Computed properties of TiMoGe (P-62m)

This crystal was built from TiCoGe (P-62m) by replacing Co by Mo.

How was it computed?
Structure relaxed by PBEsol in a DFT program. Relaxed separately: the machine-learned potential PET-OMat-S.

Computing times, on virtual CPUs of a shared Intel Xeon (Granite Rapids) server
Method | k-points | One run
PBEsol | 6×6×8 | 77 s on 1 CPU
PET-OMat-S | n/a | under 1 s on 1 CPU
One run is the wall time to compute the 9-atom cell from scratch, at fixed geometry with those k-points, plus any analysis of its bands, orbitals and charges, which differs between methods.

The cell's proportions changed by 30% as it relaxed. The density of states is a broadened average over interpolated bands, and can be 20% or more from the value at the Fermi level itself.

What does the calculation predict?
Property | Method and value
Formation energy (eV/atom) | PBEsol gives −0.459, PET-OMat-S gives −0.424
Volume per atom (Å³) | PBEsol gives 15.39, PET-OMat-S gives 15.90
Bulk modulus (GPa) | PBEsol gives 187, PET-OMat-S gives 169
Density of states at E_F (states/eV per atom) | PBEsol gives 0.87
Shear modulus (GPa) | PBEsol gives 66, PET-OMat-S gives 63
Debye temperature from elasticity (K) | PBEsol gives 392, PET-OMat-S gives 385

It has no band gap in PBEsol, and the states at the Fermi level are mainly Mo d and Ti d. r2SCAN in a DFT program has no result, as it didn't converge within the allowed steps.

What is known of its stability?
At 0 K, PET-OMat-S finds no imaginary vibration in a supercell of 36 atoms.

Where are the atoms?
The crystal is hexagonal (P-62m). Its primitive cell in extended XYZ format, in Å:
9
Lattice="6.9881 0 0 -3.494 6.0518 0 0 0 3.2745" pbc="T T T"
Ti 4.295 0 1.637
Ti 1.346 2.332 1.637
Ti -2.148 3.72 1.637
Mo 1.864 0 0
Mo 2.562 4.438 0
Mo -0.932 1.614 0
Ge 0 4.035 0
Ge 3.494 2.017 0
Ge 0 0 1.637